Relaxed structures: CaBiBS4

Sheets with different numbers of (001) layers were taken from layered CaBiBS4, stacked as in the bulk. Indices refer to the conventional cell of the ordered crystal (C2/m). Each sheet stands free in vacuum, and its atoms and in-plane lattice relaxed.

CaBiBS4 (C2/m), relaxed in HSE06+D3 (VASP):
{"group": "C2/m", "cell": {"a": 12.983, "b": 6.126, "c": 8.602, "beta": 107.0}, "sites": [["B", "4i", 0.1048, 0, 0.6887], ["Bi", "4i", 0.0246, 0.5, 0.7487], ["Ca", "4i", 0.1853, 0, 0.1158], ["S", "4i", 0.013, 0, 0.811], ["S", "4i", 0.1529, 0.5, 0.0333], ["S", "8j", 0.1502, 0.2531, 0.6272]]}

CaBiBS4 (C2/m), relaxed in rVV10 (our DFT code):
{"group": "C2/m", "cell": {"a": 12.985, "b": 6.206, "c": 8.441, "beta": 106.51}, "sites": [["B", "4i", 0.1065, 0, 0.6807], ["Bi", "4i", 0.0194, 0.5, 0.7469], ["Ca", "4i", 0.187, 0, 0.1242], ["S", "4i", 0.016, 0, 0.8119], ["S", "4i", 0.1546, 0.5, 0.0404], ["S", "8j", 0.1509, 0.2528, 0.616]]}

CaBiBS4 (C2/m), relaxed in r2SCAN+D3(BJ) (our DFT code):
{"group": "C2/m", "cell": {"a": 12.894, "b": 6.142, "c": 8.507, "beta": 107.27}, "sites": [["B", "4i", 0.1048, 0, 0.6849], ["Bi", "4i", 0.0213, 0.5, 0.7459], ["Ca", "4i", 0.186, 0, 0.1179], ["S", "4i", 0.0124, 0, 0.8091], ["S", "4i", 0.153, 0.5, 0.0355], ["S", "8j", 0.1503, 0.2532, 0.6227]]}

CaBiBS4 (C2/m), relaxed in LDA (CP2K):
{"group": "C2/m", "cell": {"a": 12.78, "b": 6.07, "c": 8.14, "beta": 106.67}, "sites": [["B", "4i", 0.1063, 0, 0.6782], ["Bi", "4i", 0.0189, 0.5, 0.7469], ["Ca", "4i", 0.1883, 0, 0.1294], ["S", "4i", 0.0176, 0, 0.8153], ["S", "4i", 0.1565, 0.5, 0.0453], ["S", "8j", 0.1494, 0.2558, 0.61]]}

A sheet of CaBiBS4 (C2/m), 1 layer, relaxed in HSE06+D3 (VASP):
14
Lattice="6.1574 0 0 -3.0787 6.4256 0 0 0 19.2158" pbc="T T F"
S -1.533 3.482 6.524
S 1.533 3.482 6.524
B 3.079 4.239 7.021
Bi 0 5.398 7.469
S 3.079 5.783 7.968
Ca 0 2.055 8.705
S 3.079 1.869 9.383
S 0 4.557 9.833
Ca 3.079 4.371 10.511
S 0 0.643 11.248
Bi 3.079 1.027 11.747
B 0 2.187 12.195
S 1.546 2.944 12.692
S 4.611 2.944 12.692

A sheet of CaBiBS4 (C2/m), 1 layer, relaxed in rVV10 (our DFT code):
14
Lattice="6.2313 0 0 -3.1156 6.3837 0 0 0 19.2158" pbc="T T F"
S -1.553 3.431 6.492
S 1.553 3.431 6.492
B 3.116 4.182 6.997
Bi 0 5.427 7.468
S 3.116 5.737 7.971
Ca 0 2.048 8.679
S 3.116 1.85 9.34
S 0 4.534 9.875
Ca 3.116 4.335 10.537
S 0 0.647 11.245
Bi 3.116 0.957 11.747
B 0 2.202 12.219
S 1.563 2.952 12.723
S 4.669 2.952 12.723

A sheet of CaBiBS4 (C2/m), 1 layer, relaxed in r2SCAN+D3(BJ) (our DFT code):
14
Lattice="6.1737 0 0 -3.0868 6.3747 0 0 0 19.2158" pbc="T T F"
S -1.537 3.416 6.533
S 1.537 3.416 6.533
B 3.087 4.175 7.027
Bi 0 5.367 7.463
S 3.087 5.734 7.963
Ca 0 2.035 8.71
S 3.087 1.844 9.375
S 0 4.531 9.841
Ca 3.087 4.34 10.505
S 0 0.64 11.253
Bi 3.087 1.008 11.752
B 0 2.199 12.189
S 1.55 2.959 12.682
S 4.624 2.959 12.682

A sheet of CaBiBS4 (C2/m), 1 layer, relaxed in LDA (CP2K):
14
Lattice="6.0905 0 0 -3.0452 6.2805 0 0 0 19.2158" pbc="T T F"
S -1.5 3.379 6.573
S 1.5 3.379 6.573
B 3.045 4.11 7.09
Bi 0 5.346 7.544
S 3.045 5.64 8.055
Ca 0 2.027 8.682
S 3.045 1.821 9.31
S 0 4.46 9.906
Ca 3.045 4.253 10.534
S 0 0.64 11.161
Bi 3.045 0.935 11.672
B 0 2.171 12.126
S 1.545 2.901 12.642
S 4.545 2.901 12.642

A sheet of CaBiBS4 (C2/m), 2 layers, relaxed in HSE06+D3 (VASP):
28
Lattice="6.1411 0 0 -3.0706 6.4553 0 0 0 27.309" pbc="T T F"
S -1.525 3.448 6.419
S 1.525 3.448 6.419
B 3.071 4.199 6.925
Bi 0 5.357 7.392
S 3.071 5.726 7.899
Ca 0 1.996 8.577
S 3.071 1.799 9.254
S 0 4.487 9.751
Ca 3.071 4.281 10.434
S 0 0.554 11.092
Bi 3.071 0.878 11.6
B 0 2.065 12.08
S 1.551 2.816 12.577
S 4.59 2.816 12.577
S -1.52 6.024 14.732
S 1.52 6.024 14.732
B 0 0.319 15.229
Bi 3.071 1.507 15.709
S 0 1.831 16.217
Ca 0 4.559 16.875
S 3.071 4.353 17.558
S 3.071 0.586 18.055
Ca 0 0.389 18.732
S 0 3.114 19.41
Bi 3.071 3.483 19.917
B 0 4.641 20.384
S -1.545 5.391 20.89
S 1.545 5.391 20.89

A sheet of CaBiBS4 (C2/m), 2 layers, relaxed in rVV10 (our DFT code):
28
Lattice="6.2204 0 0 -3.1102 6.4414 0 0 0 27.309" pbc="T T F"
S -1.548 3.49 6.462
S 1.548 3.49 6.462
B 3.11 4.23 6.981
Bi 0 5.47 7.477
S 3.11 5.761 7.992
Ca 0 2.059 8.61
S 3.11 1.853 9.277
S 0 4.531 9.877
Ca 3.11 4.31 10.55
S 0 0.618 11.138
Bi 3.11 0.837 11.654
B 0 2.126 12.173
S 1.57 2.866 12.685
S 4.651 2.866 12.685
S -1.541 5.955 14.624
S 1.541 5.955 14.624
B 0 0.254 15.136
Bi 3.11 1.542 15.655
S 0 1.762 16.171
Ca 0 4.51 16.759
S 3.11 4.29 17.432
S 3.11 0.527 18.032
Ca 0 0.32 18.699
S 0 3.06 19.317
Bi 3.11 3.351 19.832
B 0 4.591 20.328
S -1.562 5.331 20.847
S 1.562 5.331 20.847

A sheet of CaBiBS4 (C2/m), 2 layers, relaxed in r2SCAN+D3(BJ) (our DFT code):
28
Lattice="6.1564 0 0 -3.0782 6.4186 0 0 0 27.309" pbc="T T F"
S -1.529 3.43 6.496
S 1.529 3.43 6.496
B 3.078 4.179 7.003
Bi 0 5.367 7.468
S 3.078 5.713 7.979
Ca 0 2.007 8.64
S 3.078 1.805 9.305
S 0 4.487 9.838
Ca 3.078 4.27 10.512
S 0 0.567 11.146
Bi 3.078 0.856 11.655
B 0 2.079 12.145
S 1.556 2.827 12.642
S 4.601 2.827 12.642
S -1.523 5.963 14.667
S 1.523 5.963 14.667
B 0 0.292 15.164
Bi 3.078 1.515 15.654
S 0 1.804 16.163
Ca 0 4.52 16.797
S 3.078 4.303 17.471
S 3.078 0.566 18.004
Ca 0 0.364 18.669
S 0 3.077 19.33
Bi 3.078 3.422 19.841
B 0 4.611 20.306
S -1.549 5.36 20.813
S 1.549 5.36 20.813

A sheet of CaBiBS4 (C2/m), 2 layers, relaxed in LDA (CP2K):
28
Lattice="6.0817 0 0 -3.0408 6.3246 0 0 0 27.309" pbc="T T F"
S -1.496 3.386 6.663
S 1.496 3.386 6.663
B 3.041 4.105 7.195
Bi 0 5.338 7.665
S 3.041 5.616 8.192
Ca 0 1.995 8.745
S 3.041 1.791 9.38
S 0 4.415 10.023
Ca 3.041 4.198 10.665
S 0 0.584 11.203
Bi 3.041 0.791 11.72
B 0 2.07 12.227
S 1.553 2.795 12.74
S 4.529 2.795 12.74
S -1.488 5.865 14.569
S 1.488 5.865 14.569
B 0 0.267 15.082
Bi 3.041 1.545 15.589
S 0 1.752 16.106
Ca 0 4.463 16.644
S 3.041 4.246 17.286
S 3.041 0.546 17.929
Ca 0 0.341 18.564
S 0 3.045 19.117
Bi 3.041 3.323 19.644
B 0 4.556 20.114
S -1.545 5.275 20.646
S 1.545 5.275 20.646
